Computed properties of La2B3C (Amm2)

La2B3C was derived from LaC2 (I4/mmm) by replacing 75% of the C by B in an ordered pattern.

How was it computed?
Structure relaxed by r2SCAN in our DFT code. Relaxed separately: PBEsol (our DFT code) and the machine-learned potential SevenNet-0.

Computing times, on virtual CPUs of a shared Intel Xeon (Granite Rapids) server
Method | k-points | One run
r2SCAN (our DFT code) | 9×9×7 | 2.7 min on 1 CPU
r2SCAN (GPAW) | 9×9×7 | not given
PBEsol (our DFT code) | 9×9×7 | 95 s on 1 CPU
r2SCAN+SOC (our DFT code) | 9×9×7 | 5.5 min on 2 CPUs
SevenNet-0 | n/a | under 1 s on 1 CPU
One run is the wall time to compute the 6-atom cell from scratch, at fixed geometry with those k-points, plus any analysis of its bands, orbitals and charges, which differs between methods.

A machine-learned potential finds that this structure, once disturbed, distorts and gains at least 366 meV per atom. The formation energy's elemental references include diamond-cubic C. The density of states is a broadened average over interpolated bands, and can be 20% or more from the value at the Fermi level itself.

Where are the atoms?
The crystal is orthorhombic (Amm2). Its primitive cell in POSCAR format:
La2B3C
1.0
-2.0319 2.0319 -3.4931
2.0319 -2.0319 -3.4931
-3.9867 -3.9867 0
B C La
3 1 2
Direct
0.5782 0.5782 0
0.1264 0.1264 0.5
0.3589 0.3589 0
0.9272 0.9272 0.5
0.9704 0.9704 0
0.5389 0.5389 0.5

What does the calculation predict?
Property | r2SCAN | PBEsol | SevenNet-0
Formation energy (eV/atom) | 0.167 | 0.349 | 0.152
Volume per atom (Å³) | 18.86 | 17.75 | 18.00
Density of states within 0.4 eV of E_F (states/eV per atom) | 0.43 | 0.49 | n/a

It has no band gap in r2SCAN.

What is known of its stability?
At 0 K, PBEsol finds it unstable, with imaginary vibration at the zone centre (down to 227i cm⁻¹). In r2SCAN it is unstable against its elements.